Relaxed structures: MnAu2Zn

Films of MnAu2Zn with (110) faces were cut to different thicknesses. Each has the bulk's composition, and bare surfaces. The in-plane lattice was held at the bulk's, and all atoms relaxed.

MnAu2Zn (Fm-3m), spin-polarized, relaxed in r2SCAN:
{"group": "Fm-3m", "cell": {"a": 6.352}, "sites": [["Au", "8c", 0.25, 0.25, 0.25], ["Mn", "4a", 0, 0, 0], ["Zn", "4b", 0, 0, 0.5]]}

MnAu2Zn (Fm-3m), spin-polarized, relaxed in r2SCAN+rVV10:
{"group": "Fm-3m", "cell": {"a": 6.318}, "sites": [["Au", "8c", 0.25, 0.25, 0.25], ["Mn", "4a", 0, 0, 0], ["Zn", "4b", 0, 0, 0.5]]}

The (110) surface of MnAu2Zn (Fm-3m), 4.4 Å film, spin-polarized, relaxed in r2SCAN:
8
Lattice="4.4912 0 0 0 6.3516 0 0 0 15.2166" pbc="T T F"
Au 0 1.543 6.416
Au 0 4.808 6.416
Mn 2.246 3.176 6.534
Zn 2.246 0 6.577
Zn 0 3.176 8.64
Mn 0 0 8.683
Au 2.246 1.632 8.801
Au 2.246 4.719 8.801

The (110) surface of MnAu2Zn (Fm-3m), 4.4 Å film, spin-polarized, relaxed in PBEsol:
8
Lattice="4.4331 0 0 0 6.2694 0 0 0 15.2166" pbc="T T F"
Au 0 1.556 6.427
Au 0 4.713 6.427
Zn 2.217 0 6.562
Mn 2.217 3.135 6.6
Mn 0 0 8.617
Zn 0 3.135 8.655
Au 2.217 1.578 8.79
Au 2.217 4.691 8.79

The (110) surface of MnAu2Zn (Fm-3m), 4.4 Å film, spin-polarized, relaxed in r2SCAN+rVV10:
8
Lattice="4.4673 0 0 0 6.3178 0 0 0 15.2166" pbc="T T F"
Au 0 1.533 6.43
Au 0 4.785 6.43
Mn 2.234 3.159 6.515
Zn 2.234 0 6.571
Zn 0 3.159 8.645
Mn 0 0 8.702
Au 2.234 1.626 8.786
Au 2.234 4.692 8.786

The (110) surface of MnAu2Zn (Fm-3m), 6.6 Å film, spin-polarized, relaxed in r2SCAN:
12
Lattice="4.4912 0 0 0 6.3516 0 0 0 17.4331" pbc="T T F"
Mn 2.246 3.176 6.394
Zn 2.246 0 6.517
Au 0 1.573 6.498
Au 0 4.779 6.498
Mn 0 0 8.717
Au 2.246 1.639 8.717
Zn 0 3.176 8.717
Au 2.246 4.712 8.717
Zn 2.246 0 10.916
Au 0 1.573 10.935
Au 0 4.779 10.935
Mn 2.246 3.176 11.039

The (110) surface of MnAu2Zn (Fm-3m), 6.6 Å film, spin-polarized, relaxed in PBEsol:
12
Lattice="4.4331 0 0 0 6.2694 0 0 0 17.4331" pbc="T T F"
Mn 2.217 3.135 6.449
Zn 2.217 0 6.508
Au 0 1.559 6.528
Au 0 4.711 6.528
Mn 0 0 8.717
Au 2.217 1.6 8.717
Zn 0 3.135 8.717
Au 2.217 4.67 8.717
Zn 2.217 0 10.925
Au 0 1.559 10.906
Au 0 4.711 10.906
Mn 2.217 3.135 10.984

The (110) surface of MnAu2Zn (Fm-3m), 6.6 Å film, spin-polarized, relaxed in r2SCAN+rVV10:
12
Lattice="4.4673 0 0 0 6.3178 0 0 0 17.4331" pbc="T T F"
Mn 2.234 3.159 6.392
Zn 2.234 0 6.52
Au 0 1.563 6.511
Au 0 4.754 6.511
Mn 0 0 8.717
Au 2.234 1.631 8.717
Zn 0 3.159 8.717
Au 2.234 4.687 8.717
Zn 2.234 0 10.913
Au 0 1.563 10.923
Au 0 4.754 10.923
Mn 2.234 3.159 11.041

The (110) surface of MnAu2Zn (Fm-3m), 8.9 Å film, spin-polarized, relaxed in r2SCAN:
16
Lattice="4.4912 0 0 0 6.3516 0 0 0 19.6497" pbc="T T F"
Au 0 1.553 6.421
Au 0 4.798 6.421
Zn 2.246 0 6.503
Mn 2.246 3.176 6.462
Mn 0 0 8.628
Zn 0 3.176 8.612
Au 2.246 1.608 8.779
Au 2.246 4.744 8.779
Au 0 1.568 10.871
Au 0 4.784 10.871
Zn 2.246 0 11.038
Mn 2.246 3.176 11.022
Zn 0 3.176 13.146
Mn 0 0 13.188
Au 2.246 1.623 13.228
Au 2.246 4.729 13.228

The (110) surface of MnAu2Zn (Fm-3m), 8.9 Å film, spin-polarized, relaxed in PBEsol:
16
Lattice="4.4331 0 0 0 6.2694 0 0 0 19.6497" pbc="T T F"
Zn 2.217 0 6.549
Au 0 1.571 6.5
Mn 2.217 3.135 6.515
Au 0 4.698 6.5
Mn 0 0 8.656
Zn 0 3.135 8.685
Au 2.217 1.585 8.777
Au 2.217 4.684 8.777
Au 0 1.55 10.873
Au 0 4.72 10.873
Zn 2.217 0 10.965
Mn 2.217 3.135 10.994
Mn 0 0 13.135
Au 2.217 1.564 13.149
Zn 0 3.135 13.101
Au 2.217 4.706 13.149

The (110) surface of MnAu2Zn (Fm-3m), 8.9 Å film, spin-polarized, relaxed in r2SCAN+rVV10:
16
Lattice="4.4673 0 0 0 6.3178 0 0 0 19.6497" pbc="T T F"
Zn 2.234 0 6.51
Au 0 1.548 6.451
Mn 2.234 3.159 6.457
Au 0 4.77 6.451
Mn 0 0 8.647
Zn 0 3.159 8.635
Au 2.234 1.599 8.772
Au 2.234 4.718 8.772
Au 0 1.56 10.877
Au 0 4.758 10.877
Zn 2.234 0 11.015
Mn 2.234 3.159 11.002
Zn 0 3.159 13.14
Mn 0 0 13.193
Au 2.234 1.611 13.199
Au 2.234 4.707 13.199
